PbCaTiSnO6 (I-4)

PbCaTiSnO6 was built from SrCaTi2O6 (I-42m; itself made from SrTiO3 by substitution) by replacing 50% of the Ti by Sn in an ordered pattern, then replacing Sr by Pb.

Method
The geometry is from PBE (VASP, 520 eV cutoff) under symmetry constraints. Values from the machine-learned potential SevenNet-0 follow a separate relaxation.

Computing times, on virtual CPUs of a shared server
Method | k-points | One run
PBE (VASP) | 6×6×6 | 3.6 min on 1 CPU
revTPSS (VASP) | 6×6×6 | 2.7 min on 6 CPUs
SevenNet-0 | n/a | under 1 s on 1 CPU
One run is the wall time to compute the 10-atom cell from scratch, at fixed geometry with those k-points, plus any analysis of its bands, orbitals and charges, which differs between methods.

A machine-learned potential finds that this structure, once disturbed, distorts and gains at least 14 meV per atom. Spin-orbit coupling is left out of the properties listed below, though the crystal holds Pb.

Structure
data_PbCaTiSnO6
_symmetry_space_group_name_H-M 'I-4'
_symmetry_Int_Tables_number 82
_cell_length_a 5.599
_cell_length_b 5.599
_cell_length_c 8.12
_cell_angle_alpha 90
_cell_angle_beta 90
_cell_angle_gamma 90
loop_
_atom_site_label
_atom_site_fract_x
_atom_site_fract_y
_atom_site_fract_z
O1 0.3126 0.2995 0.2371
O2 0.5 0 0.0062
Ca1 0 0 0.5
Sn1 0 0.5 0.25
Ti1 0.5 0 0.25
Pb1 0 0 0

Ca has 8 O at 2.46 to 2.80 Å.

Stability
At 0 K, SevenNet-0 finds it unstable, with imaginary vibration at the zone centre (down to 102i cm⁻¹).

Properties
Property | Method and value
Band gap (eV) | PBE gives 2.47
Formation energy (eV/atom) | PBE gives −2.245, SevenNet-0 gives −2.278
Volume per atom (Å³) | PBE gives 12.73, SevenNet-0 gives 12.73
Harmonic-mean electron mass (m_e) | PBE gives 0.603

In PBE the gap is nearly direct; the valence edge is mainly O p and Pb s; the conduction edge is mainly Ti d and Sn s.